Relaxed structures: TiIr6Rh

In TiIr6Rh, every Ir atom was replaced by Zn or Ru. Each began in the structure of TiIr6Rh, and the atoms and the lattice relaxed within its symmetry.

TiIr6Rh (Fm-3m), relaxed in MS-B86bl (VASP):
{"group": "Fm-3m", "cell": {"a": 7.649}, "sites": [["Ir", "24d", 0, 0.25, 0.25], ["Rh", "4b", 0, 0, 0.5], ["Ti", "4a", 0, 0, 0]]}

TiIr6Rh (Fm-3m), relaxed in revTPSS (VASP):
{"group": "Fm-3m", "cell": {"a": 7.659}, "sites": [["Ir", "24d", 0, 0.25, 0.25], ["Rh", "4b", 0, 0, 0.5], ["Ti", "4a", 0, 0, 0]]}

TiZn6Rh (Fm-3m), relaxed in PBEsol (our DFT code):
{"group": "Fm-3m", "cell": {"a": 7.617}, "sites": [["Rh", "4b", 0, 0, 0.5], ["Ti", "4a", 0, 0, 0], ["Zn", "24d", 0, 0.25, 0.25]]}

TiRu6Rh (Fm-3m), relaxed in PBEsol (our DFT code):
{"group": "Fm-3m", "cell": {"a": 7.569}, "sites": [["Rh", "4b", 0, 0, 0.5], ["Ru", "24d", 0, 0.25, 0.25], ["Ti", "4a", 0, 0, 0]]}

TiRu6Rh (Fm-3m), relaxed in MS-B86bl (VASP):
{"group": "Fm-3m", "cell": {"a": 7.603}, "sites": [["Rh", "4b", 0, 0, 0.5], ["Ru", "24d", 0, 0.25, 0.25], ["Ti", "4a", 0, 0, 0]]}

TiRu6Rh (Fm-3m), relaxed in revTPSS (VASP):
{"group": "Fm-3m", "cell": {"a": 7.598}, "sites": [["Rh", "4b", 0, 0, 0.5], ["Ru", "24d", 0, 0.25, 0.25], ["Ti", "4a", 0, 0, 0]]}
